Computed properties of KCaClBr2 (Cmcm)

The starting structure is a calculated one, made by putting other elements into a structure from the Materials Project or the Crystallography Open Database and relaxing it with the learned potential PET-OMat.

How was it computed?
Structure relaxed by HSE06 in our DFT code. Also run on that structure: the hybrid HISS+SOC (our DFT code). Relaxed separately: r2SCAN (our DFT code).

Computing times, on virtual CPUs of a shared Intel Xeon server
Method | k-points | One run
HSE06 (our DFT code) | 7×7×3 | 89 s on 6 CPUs
HSE06 (VASP) | 4×4×2 | not given
r2SCAN (our DFT code) | 7×7×3 | 2.5 min on 1 CPU
r2SCAN+D3(BJ)-ATM (our DFT code) | 7×7×3 | 1.7 min on 1 CPU
HISS+SOC (our DFT code) | 4×4×2 | 4.4 min on 6 CPUs
One run is the wall time to compute the 10-atom cell from scratch, at fixed geometry with those k-points, plus any analysis of its bands, orbitals and charges, which differs between methods. Semilocal runs correct the energies, forces and stresses of HSE06 (VASP) and HISS+SOC (our DFT code) for a coarse k-mesh, and a single run's time leaves them out.

The formation energy's elemental references include the Br2 molecule. HISS is a doubly range-separated hybrid on PBE, with exact exchange only at middle range.

Where are the atoms?
The crystal is orthorhombic (Cmcm). Its primitive cell in extended XYZ format, in Å:
10
Lattice="2.1424 -7.1411 0 2.1424 7.1411 0 0 0 10.265" pbc="T T T"
Cl 2.142 6.163 2.566
Cl 2.142 -6.163 7.699
K 2.142 -3.318 2.566
K 2.142 3.318 7.699
Ca 0 0 0
Ca 0 0 5.132
Br 2.142 -1.904 5.712
Br 2.142 1.904 4.553
Br 2.142 1.904 0.579
Br 2.142 -1.904 9.686

What is known of its stability?
At 0 K, PBEsol in our DFT code finds no imaginary vibration at the zone centre.

What does the calculation predict?
Band gap (eV): HSE06 gives 5.85, r2SCAN gives 5.20, HISS+SOC gives 6.32
Formation energy (eV/atom): HSE06 gives −2.245, r2SCAN gives −2.410
Volume per atom (Å³): HSE06 gives 31.41, r2SCAN gives 30.66
Harmonic-mean electron mass (m_e): r2SCAN gives 0.767, HISS+SOC gives 0.375
Harmonic-mean hole mass (m_e): r2SCAN gives 1.40, HISS+SOC gives 1.32

In HSE06 the gap is direct; the valence edge is mainly Br p; the conduction edge is mainly Br s and Ca s.